Relaxed structures: BaAlGe

Biaxial strain was applied to BaAlGe in the (0001) plane. Positive strain is tensile. Indices refer to the conventional cell of the ordered crystal (P-6m2). The atoms and the rest of the lattice relaxed, so that the only stress is the imposed one.

BaAlGe (P-6m2), relaxed in PBE (VASP):
{"group": "P-6m2", "cell": {"a": 4.383, "c": 5.17}, "sites": [["Al", "1f", "2/3", "1/3", 0.5], ["Ba", "1a", 0, 0, 0], ["Ge", "1d", "1/3", "2/3", 0.5]]}

BaAlGe (P-6m2), relaxed in PBE+D3(BJ) (Quantum ESPRESSO):
{"group": "P-6m2", "cell": {"a": 4.338, "c": 5.098}, "sites": [["Al", "1f", "2/3", "1/3", 0.5], ["Ba", "1a", 0, 0, 0], ["Ge", "1d", "1/3", "2/3", 0.5]]}

BaAlGe (P-6m2), relaxed in PBEsol (SIESTA):
{"group": "P-6m2", "cell": {"a": 4.361, "c": 5.036}, "sites": [["Al", "1f", "2/3", "1/3", 0.5], ["Ba", "1a", 0, 0, 0], ["Ge", "1d", "1/3", "2/3", 0.5]]}

BaAlGe (P-6m2), +0.75% biaxial strain in the (0001) plane, relaxed in PBE (VASP):
{"group": "P-6m2", "cell": {"a": 4.416, "c": 5.148}, "sites": [["Al", "1f", "2/3", "1/3", 0.5], ["Ba", "1a", 0, 0, 0], ["Ge", "1d", "1/3", "2/3", 0.5]]}

BaAlGe (P-6m2), +0.75% biaxial strain in the (0001) plane, relaxed in PBE+D3(BJ) (Quantum ESPRESSO):
{"group": "P-6m2", "cell": {"a": 4.371, "c": 5.074}, "sites": [["Al", "1f", "2/3", "1/3", 0.5], ["Ba", "1a", 0, 0, 0], ["Ge", "1d", "1/3", "2/3", 0.5]]}

BaAlGe (P-6m2), +0.75% biaxial strain in the (0001) plane, relaxed in r2SCAN (VASP):
{"group": "P-6m2", "cell": {"a": 4.382, "c": 5.183}, "sites": [["Al", "1f", "2/3", "1/3", 0.5], ["Ba", "1a", 0, 0, 0], ["Ge", "1d", "1/3", "2/3", 0.5]]}

BaAlGe (P-6m2), +0.75% biaxial strain in the (0001) plane, relaxed in PBEsol (SIESTA):
{"group": "P-6m2", "cell": {"a": 4.394, "c": 5.013}, "sites": [["Al", "1f", "2/3", "1/3", 0.5], ["Ba", "1a", 0, 0, 0], ["Ge", "1d", "1/3", "2/3", 0.5]]}

BaAlGe (P-6m2), +1.5% biaxial strain in the (0001) plane, relaxed in PBE (VASP):
{"group": "P-6m2", "cell": {"a": 4.449, "c": 5.125}, "sites": [["Al", "1f", "2/3", "1/3", 0.5], ["Ba", "1a", 0, 0, 0], ["Ge", "1d", "1/3", "2/3", 0.5]]}

BaAlGe (P-6m2), +1.5% biaxial strain in the (0001) plane, relaxed in PBE+D3(BJ) (Quantum ESPRESSO):
{"group": "P-6m2", "cell": {"a": 4.403, "c": 5.049}, "sites": [["Al", "1f", "2/3", "1/3", 0.5], ["Ba", "1a", 0, 0, 0], ["Ge", "1d", "1/3", "2/3", 0.5]]}

BaAlGe (P-6m2), +1.5% biaxial strain in the (0001) plane, relaxed in r2SCAN (VASP):
{"group": "P-6m2", "cell": {"a": 4.414, "c": 5.161}, "sites": [["Al", "1f", "2/3", "1/3", 0.5], ["Ba", "1a", 0, 0, 0], ["Ge", "1d", "1/3", "2/3", 0.5]]}

BaAlGe (P-6m2), +1.5% biaxial strain in the (0001) plane, relaxed in PBEsol (SIESTA):
{"group": "P-6m2", "cell": {"a": 4.427, "c": 4.99}, "sites": [["Al", "1f", "2/3", "1/3", 0.5], ["Ba", "1a", 0, 0, 0], ["Ge", "1d", "1/3", "2/3", 0.5]]}

BaAlGe (P-6m2), +2.25% biaxial strain in the (0001) plane, relaxed in PBE (VASP):
{"group": "P-6m2", "cell": {"a": 4.482, "c": 5.103}, "sites": [["Al", "1f", "2/3", "1/3", 0.5], ["Ba", "1a", 0, 0, 0], ["Ge", "1d", "1/3", "2/3", 0.5]]}

BaAlGe (P-6m2), +2.25% biaxial strain in the (0001) plane, relaxed in PBE+D3(BJ) (Quantum ESPRESSO):
{"group": "P-6m2", "cell": {"a": 4.436, "c": 5.026}, "sites": [["Al", "1f", "2/3", "1/3", 0.5], ["Ba", "1a", 0, 0, 0], ["Ge", "1d", "1/3", "2/3", 0.5]]}

BaAlGe (P-6m2), +2.25% biaxial strain in the (0001) plane, relaxed in r2SCAN (VASP):
{"group": "P-6m2", "cell": {"a": 4.447, "c": 5.139}, "sites": [["Al", "1f", "2/3", "1/3", 0.5], ["Ba", "1a", 0, 0, 0], ["Ge", "1d", "1/3", "2/3", 0.5]]}

BaAlGe (P-6m2), +2.25% biaxial strain in the (0001) plane, relaxed in PBEsol (SIESTA):
{"group": "P-6m2", "cell": {"a": 4.459, "c": 4.967}, "sites": [["Al", "1f", "2/3", "1/3", 0.5], ["Ba", "1a", 0, 0, 0], ["Ge", "1d", "1/3", "2/3", 0.5]]}

BaAlGe (P-6m2), +2.25% biaxial strain in the (0001) plane, other dimensions held, relaxed in PBE (VASP):
{"group": "P-6m2", "cell": {"a": 4.482, "c": 5.17}, "sites": [["Al", "1f", "2/3", "1/3", 0.5], ["Ba", "1a", 0, 0, 0], ["Ge", "1d", "1/3", "2/3", 0.5]]}

BaAlGe (P-6m2), +2.25% biaxial strain in the (0001) plane, other dimensions held, relaxed in PBE+D3(BJ) (Quantum ESPRESSO):
{"group": "P-6m2", "cell": {"a": 4.436, "c": 5.099}, "sites": [["Al", "1f", "2/3", "1/3", 0.5], ["Ba", "1a", 0, 0, 0], ["Ge", "1d", "1/3", "2/3", 0.5]]}

BaAlGe (P-6m2), +2.25% biaxial strain in the (0001) plane, other dimensions held, relaxed in r2SCAN (VASP):
{"group": "P-6m2", "cell": {"a": 4.447, "c": 5.207}, "sites": [["Al", "1f", "2/3", "1/3", 0.5], ["Ba", "1a", 0, 0, 0], ["Ge", "1d", "1/3", "2/3", 0.5]]}

BaAlGe (P-6m2), +2.25% biaxial strain in the (0001) plane, other dimensions held, relaxed in PBEsol (SIESTA):
{"group": "P-6m2", "cell": {"a": 4.459, "c": 5.036}, "sites": [["Al", "1f", "2/3", "1/3", 0.5], ["Ba", "1a", 0, 0, 0], ["Ge", "1d", "1/3", "2/3", 0.5]]}
